Computed properties of IrRu2Fe6Ni3 (Cmmm)

This crystal was modelled from RuFe2Ni (P4/mmm; itself made from CoFe by substitution) by replacing 33.3% of the Ru by Ir in an ordered pattern.

Structure relaxed by PBEsol in a DFT program. Also run on that structure: r2SCAN. Relaxed separately: the machine-learned potential SevenNet-l3i5.

Computing times, on virtual CPUs of a shared Intel Xeon (Granite Rapids) server
Method | k-points | One run
PBEsol | 7×6×7 | 2.1 min on 6 CPUs
r2SCAN | 7×6×7 | 3.4 min on 4 CPUs
SevenNet-l3i5 | n/a | 1.2 s on 1 CPU
One run is the wall time to compute the 12-atom cell from scratch, at fixed geometry with those k-points, plus any analysis of its bands, orbitals and charges, which differs between methods.

A machine-learned potential finds that this structure, once disturbed, distorts and gains at least 46 meV per atom. The density of states is a broadened average over interpolated bands, and can be 20% or more from the value at the Fermi level itself. Bulk IrRu2Fe6Ni3 was computed with parallel spins. At its relaxed geometry under PBEsol, the lower of two antiparallel starts ends within 15 meV per magnetic atom, so the true order is left open. The k-mesh alone can make changes of about 3% in the density of states, so its trend here is hardly resolved. A review of the runs doubts the density of states, as the average over energy may be far from the value at the Fermi level itself, and can even change the other way.

{"space_group": "Cmmm (No. 65)", "abc_angstrom": [4.223, 12.668, 5.214], "angles": [90, 90, 90], "sites": [["Fe", "4k", 0, 0, 0.2283], ["Fe", "8n", 0, 0.3324, 0.2306], ["Ni", "2b", 0, 0.5, 0], ["Ni", "4i", 0, 0.1668, 0], ["Ir", "2c", 0, 0.5, 0.5], ["Ru", "4j", 0, 0.1665, 0.5]]}

At 0 K, SevenNet-l3i5 finds it unstable, with imaginary vibration at the zone centre (down to 45i cm⁻¹). In PBEsol it is unstable against its elements.

Property | PBEsol | SevenNet-l3i5 | r2SCAN
Formation energy (eV/atom) | 0.130 | −0.024 | n/a
Spin moment per atom (μB) | 1.33 | n/a | 1.93
Volume per atom (Å³) | 11.62 | 12.17 | n/a
Density of states within 0.4 eV of E_F (states/eV per atom) | 1.31 | n/a | 0.96

It has no band gap in PBEsol.